Relaxed structures: GeSiCSn

Biaxial strain was applied to GeSiCSn in the (0001) plane. Positive strain is tensile. Indices refer to the conventional cell of the ordered crystal (R3m). The atoms and the rest of the lattice relaxed, so that the only stress is the imposed one.

GeSiCSn (R3m), -1% biaxial strain in the (0001) plane, relaxed in PBE (GPAW):
{"group": "R3m", "cell": {"a": 3.733, "c": 18.636}, "sites": [["C", "3a", 0, 0, 0.8837], ["Ge", "3a", 0, 0, 0.369], ["Si", "3a", 0, 0, 0.9857], ["Sn", "3a", 0, 0, 0.5116]]}

GeSiCSn (R3m), -2% biaxial strain in the (0001) plane, relaxed in PBE (GPAW):
{"group": "R3m", "cell": {"a": 3.695, "c": 18.703}, "sites": [["C", "3a", 0, 0, 0.8838], ["Ge", "3a", 0, 0, 0.3694], ["Si", "3a", 0, 0, 0.9854], ["Sn", "3a", 0, 0, 0.5114]]}

GeSiCSn (R3m), -3% biaxial strain in the (0001) plane, relaxed in PBE (GPAW):
{"group": "R3m", "cell": {"a": 3.657, "c": 18.78}, "sites": [["C", "3a", 0, 0, 0.8839], ["Ge", "3a", 0, 0, 0.3699], ["Si", "3a", 0, 0, 0.985], ["Sn", "3a", 0, 0, 0.5111]]}

GeSiCSn (R3m), -3% biaxial strain in the (0001) plane, other dimensions held, relaxed in PBE (GPAW):
{"group": "R3m", "cell": {"a": 3.657, "c": 18.575}, "sites": [["C", "3a", 0, 0, 0.8836], ["Ge", "3a", 0, 0, 0.3699], ["Si", "3a", 0, 0, 0.9853], ["Sn", "3a", 0, 0, 0.5112]]}
